Relaxed structures: Mg2NiCu

In Mg2NiCu, every Mg atom was replaced by Zn, Ag or In. Each began in the structure of Mg2NiCu, and the atoms and the lattice relaxed within its symmetry.

Mg2NiCu (P4/mmm), relaxed in r2SCAN (our DFT code):
{"group": "P4/mmm", "cell": {"a": 3.037, "c": 6.258}, "sites": [["Cu", "1d", 0.5, 0.5, 0.5], ["Mg", "2g", 0, 0, 0.2408], ["Ni", "1c", 0.5, 0.5, 0]]}

Mg2NiCu (P4/mmm), relaxed in PBEsol (our DFT code):
{"group": "P4/mmm", "cell": {"a": 3.034, "c": 6.227}, "sites": [["Cu", "1d", 0.5, 0.5, 0.5], ["Mg", "2g", 0, 0, 0.2408], ["Ni", "1c", 0.5, 0.5, 0]]}

Mg2NiCu (P4/mmm), relaxed in rMS-RPBEl (VASP):
{"group": "P4/mmm", "cell": {"a": 3.068, "c": 6.318}, "sites": [["Cu", "1d", 0.5, 0.5, 0.5], ["Mg", "2g", 0, 0, 0.2409], ["Ni", "1c", 0.5, 0.5, 0]]}

Mg2NiCu (P4/mmm), relaxed in r2SCAN+rVV10 (our DFT code):
{"group": "P4/mmm", "cell": {"a": 3.028, "c": 6.233}, "sites": [["Cu", "1d", 0.5, 0.5, 0.5], ["Mg", "2g", 0, 0, 0.241], ["Ni", "1c", 0.5, 0.5, 0]]}

Mg2NiCu (P4/mmm), relaxed in LDA (CP2K):
{"group": "P4/mmm", "cell": {"a": 3.005, "c": 6.202}, "sites": [["Cu", "1d", 0.5, 0.5, 0.5], ["Mg", "2g", 0, 0, 0.2407], ["Ni", "1c", 0.5, 0.5, 0]]}

Zn2NiCu (P4/mmm), relaxed in r2SCAN (our DFT code):
{"group": "P4/mmm", "cell": {"a": 2.653, "c": 6.833}, "sites": [["Cu", "1d", 0.5, 0.5, 0.5], ["Ni", "1c", 0.5, 0.5, 0], ["Zn", "2g", 0, 0, 0.2399]]}

Zn2NiCu (P4/mmm), relaxed in PBEsol (our DFT code):
{"group": "P4/mmm", "cell": {"a": 2.639, "c": 6.835}, "sites": [["Cu", "1d", 0.5, 0.5, 0.5], ["Ni", "1c", 0.5, 0.5, 0], ["Zn", "2g", 0, 0, 0.2405]]}

Zn2NiCu (P4/mmm), relaxed in rMS-RPBEl (VASP):
{"group": "P4/mmm", "cell": {"a": 2.665, "c": 6.881}, "sites": [["Cu", "1d", 0.5, 0.5, 0.5], ["Ni", "1c", 0.5, 0.5, 0], ["Zn", "2g", 0, 0, 0.2398]]}

Zn2NiCu (P4/mmm), relaxed in r2SCAN+rVV10 (our DFT code):
{"group": "P4/mmm", "cell": {"a": 2.645, "c": 6.786}, "sites": [["Cu", "1d", 0.5, 0.5, 0.5], ["Ni", "1c", 0.5, 0.5, 0], ["Zn", "2g", 0, 0, 0.2404]]}

Zn2NiCu (P4/mmm), relaxed in LDA (CP2K):
{"group": "P4/mmm", "cell": {"a": 2.616, "c": 6.774}, "sites": [["Cu", "1d", 0.5, 0.5, 0.5], ["Ni", "1c", 0.5, 0.5, 0], ["Zn", "2g", 0, 0, 0.2403]]}

Ag2NiCu (P4/mmm), unstable to distortion according to a learned potential, relaxed in PBEsol (our DFT code):
{"group": "P4/mmm", "cell": {"a": 2.76, "c": 7.204}, "sites": [["Ag", "2g", 0, 0, 0.2469], ["Cu", "1d", 0.5, 0.5, 0.5], ["Ni", "1c", 0.5, 0.5, 0]]}

Ag2NiCu (P4/mmm), unstable to distortion according to a learned potential, relaxed in rMS-RPBEl (VASP):
{"group": "P4/mmm", "cell": {"a": 2.792, "c": 7.218}, "sites": [["Ag", "2g", 0, 0, 0.2468], ["Cu", "1d", 0.5, 0.5, 0.5], ["Ni", "1c", 0.5, 0.5, 0]]}

Ag2NiCu (P4/mmm), unstable to distortion according to a learned potential, relaxed in r2SCAN+rVV10 (our DFT code):
{"group": "P4/mmm", "cell": {"a": 2.769, "c": 7.207}, "sites": [["Ag", "2g", 0, 0, 0.2469], ["Cu", "1d", 0.5, 0.5, 0.5], ["Ni", "1c", 0.5, 0.5, 0]]}

Ag2NiCu (P4/mmm), unstable to distortion according to a learned potential, relaxed in LDA (CP2K):
{"group": "P4/mmm", "cell": {"a": 2.75, "c": 7.093}, "sites": [["Ag", "2g", 0, 0, 0.2464], ["Cu", "1d", 0.5, 0.5, 0.5], ["Ni", "1c", 0.5, 0.5, 0]]}

In2NiCu (P4/mmm), relaxed in PBEsol (our DFT code):
{"group": "P4/mmm", "cell": {"a": 3.167, "c": 6.216}, "sites": [["Cu", "1d", 0.5, 0.5, 0.5], ["In", "2g", 0, 0, 0.2417], ["Ni", "1c", 0.5, 0.5, 0]]}

In2NiCu (P4/mmm), relaxed in rMS-RPBEl (VASP):
{"group": "P4/mmm", "cell": {"a": 3.189, "c": 6.275}, "sites": [["Cu", "1d", 0.5, 0.5, 0.5], ["In", "2g", 0, 0, 0.2412], ["Ni", "1c", 0.5, 0.5, 0]]}

In2NiCu (P4/mmm), relaxed in r2SCAN+rVV10 (our DFT code):
{"group": "P4/mmm", "cell": {"a": 3.164, "c": 6.229}, "sites": [["Cu", "1d", 0.5, 0.5, 0.5], ["In", "2g", 0, 0, 0.2416], ["Ni", "1c", 0.5, 0.5, 0]]}

In2NiCu (P4/mmm), relaxed in LDA (CP2K):
{"group": "P4/mmm", "cell": {"a": 3.145, "c": 6.149}, "sites": [["Cu", "1d", 0.5, 0.5, 0.5], ["In", "2g", 0, 0, 0.2418], ["Ni", "1c", 0.5, 0.5, 0]]}

In2NiCu (P4/mmm), held on the lattice of Mg2NiCu, relaxed in r2SCAN (our DFT code):
{"group": "P4/mmm", "cell": {"a": 3.036, "c": 6.259}, "sites": [["Cu", "1d", 0.5, 0.5, 0.5], ["In", "2g", 0, 0, 0.2423], ["Ni", "1c", 0.5, 0.5, 0]]}

In2NiCu (P4/mmm), held on the lattice of Mg2NiCu, relaxed in PBEsol (our DFT code):
{"group": "P4/mmm", "cell": {"a": 3.034, "c": 6.227}, "sites": [["Cu", "1d", 0.5, 0.5, 0.5], ["In", "2g", 0, 0, 0.2425], ["Ni", "1c", 0.5, 0.5, 0]]}

In2NiCu (P4/mmm), held on the lattice of Mg2NiCu, relaxed in rMS-RPBEl (VASP):
{"group": "P4/mmm", "cell": {"a": 3.068, "c": 6.317}, "sites": [["Cu", "1d", 0.5, 0.5, 0.5], ["In", "2g", 0, 0, 0.2418], ["Ni", "1c", 0.5, 0.5, 0]]}

In2NiCu (P4/mmm), held on the lattice of Mg2NiCu, relaxed in r2SCAN+rVV10 (our DFT code):
{"group": "P4/mmm", "cell": {"a": 3.028, "c": 6.233}, "sites": [["Cu", "1d", 0.5, 0.5, 0.5], ["In", "2g", 0, 0, 0.2425], ["Ni", "1c", 0.5, 0.5, 0]]}

In2NiCu (P4/mmm), held on the lattice of Mg2NiCu, relaxed in LDA (CP2K):
{"group": "P4/mmm", "cell": {"a": 3.006, "c": 6.201}, "sites": [["Cu", "1d", 0.5, 0.5, 0.5], ["In", "2g", 0, 0, 0.2423], ["Ni", "1c", 0.5, 0.5, 0]]}
